Relaxed structures: Y2ScAlN4

The amount of Ti in Y2ScAlN4 was varied, by putting it in place of one Y atom (site 4 of 4) in cells of 48 and 16 atoms. In each cell the atoms and the lattice relaxed.

Ti substituting for Y (site 4 of 4) in Y2ScAlN4 (R3m), 8.33% Ti, relaxed in PBE:
48
Lattice="4.8829 -2.8191 0 4.8827 2.8189 0 -1.6277 0.9398 21.1173" pbc="T T T"
N 3.255 -1.879 1.288
N 1.628 0.94 1.293
N 4.883 0.94 1.293
Y 1.629 -0.94 2.769
Y 4.882 -0.94 2.769
Y 3.255 1.88 2.769
N 0 0 4.23
N 3.255 -0.001 4.23
N 6.511 0 4.23
Y 3.256 -1.88 5.678
Y 1.628 0.94 5.677
Y 4.882 0.939 5.677
N 1.628 -0.94 7.144
N 4.883 -0.94 7.144
N 3.255 1.879 7.144
Al 0.005 -0.003 8.237
Al 3.25 -0.002 8.237
Al 6.51 0.005 8.237
N 3.253 -1.878 9.392
N 1.627 0.937 9.392
N 4.885 0.941 9.392
Sc 4.883 -0.94 10.641
Sc 3.255 1.879 10.642
Sc 1.628 -0.94 10.665
N -0.003 0.002 11.961
N 3.258 0.002 11.961
N 6.51 -0.004 11.961
Al 3.277 -1.892 13.062
Al 4.861 0.927 13.062
Al 1.628 0.965 13.062
N 1.627 -0.94 14.217
N 4.882 -0.94 14.212
N 3.255 1.879 14.212
Sc 0.033 -0.019 15.468
Sc 3.222 -0.019 15.469
Sc 6.51 0.038 15.469
N 3.171 -1.831 16.791
N 1.627 0.843 16.79
N 4.967 0.988 16.79
Y 4.883 -0.94 18.117
Y 3.255 1.879 18.117
Ti 1.628 -0.94 18.253
N 0.123 -0.071 19.457
N 3.132 -0.071 19.457
N 6.51 0.142 19.457
Y 3.256 -1.88 20.992
Y 1.627 0.94 20.992
Y 4.882 0.939 20.992

Ti substituting for Y (site 4 of 4) in Y2ScAlN4 (R3m), 25% Ti, relaxed in PBE:
16
Lattice="-3.2039 0 0 1.6019 -2.7746 0 1.6019 0.9249 20.9131" pbc="T T T"
N 0 -1.85 1.174
Y -1.602 -0.925 2.652
N 0 0 4.132
Y 0 -1.85 5.584
N -1.602 -0.925 7.077
Al 0 0 8.161
N 0 -1.85 9.329
Sc 1.602 -0.925 10.588
N 0 0 11.923
Al 0 -1.85 13.014
N 1.602 -0.925 14.18
Sc 0 0 15.444
N 0 -1.85 16.773
Ti 1.602 -0.925 17.97
N 0 0 19.111
Y 0 -1.85 20.648
